Relaxed structures: InAl2GaS6

Biaxial strain was applied to InAl2GaS6 in the (11-20) plane. Positive strain is tensile. Indices refer to the conventional cell of the ordered crystal (R3). The atoms and the rest of the lattice relaxed, so that the only stress is the imposed one.

InAl2GaS6 (R3), +1.2% biaxial strain in the (11-20) plane, relaxed in LDA (GPAW):
10
Lattice="4.84 -3.3045 3.0438 0.5884 -6.6064 0.0023 4.8385 -3.3024 -3.0393" pbc="T T T"
S 6.074 -7.554 -2.045
S 2.73 -6.692 -1.244
S 5.918 -4.217 -1.023
Ga 8.762 -11.258 0.012
Al 6.658 -8.583 0.007
In 3.695 -4.737 -0.009
Al 1.569 -2.037 -0.001
S 4.45 -8.817 0.889
S 7.314 -6.591 1.162
S 4.163 -5.581 2.285

InAl2GaS6 (R3), +2.4% biaxial strain in the (11-20) plane, relaxed in LDA (GPAW):
10
Lattice="4.8978 -3.3443 3.0168 0.5954 -6.6847 0.0039 4.8954 -3.3409 -3.0093" pbc="T T T"
S 6.145 -7.645 -2.024
S 2.767 -6.771 -1.224
S 5.991 -4.271 -1.009
Ga 8.87 -11.377 0.022
Al 6.732 -8.694 0.014
In 3.741 -4.776 -0.018
Al 1.581 -2.07 -0.003
S 4.501 -8.925 0.884
S 7.404 -6.669 1.151
S 4.212 -5.652 2.265

InAl2GaS6 (R3), +3.6% biaxial strain in the (11-20) plane, relaxed in LDA (GPAW):
10
Lattice="4.9565 -3.3851 2.9932 0.6024 -6.7631 0.0078 4.9515 -3.3785 -2.9779" pbc="T T T"
S 6.216 -7.736 -1.999
S 2.805 -6.851 -1.203
S 6.061 -4.326 -0.994
Ga 8.979 -11.494 0.038
Al 6.804 -8.805 0.024
In 3.787 -4.816 -0.025
Al 1.592 -2.104 -0.004
S 4.553 -9.032 0.885
S 7.494 -6.748 1.146
S 4.262 -5.723 2.247

InAl2GaS6 (R3), +3.6% biaxial strain in the (11-20) plane, other dimensions held, relaxed in LDA (GPAW):
10
Lattice="4.954 -3.3818 3.0711 0.6024 -6.7631 0 4.954 -3.3818 -3.0711" pbc="T T T"
S 6.222 -7.738 -2.074
S 2.813 -6.85 -1.265
S 6.062 -4.329 -1.027
Ga 8.967 -11.505 0.008
Al 6.81 -8.791 0.005
In 3.776 -4.829 -0.019
Al 1.599 -2.087 -0.003
S 4.55 -9.035 0.901
S 7.496 -6.745 1.181
S 4.258 -5.724 2.294
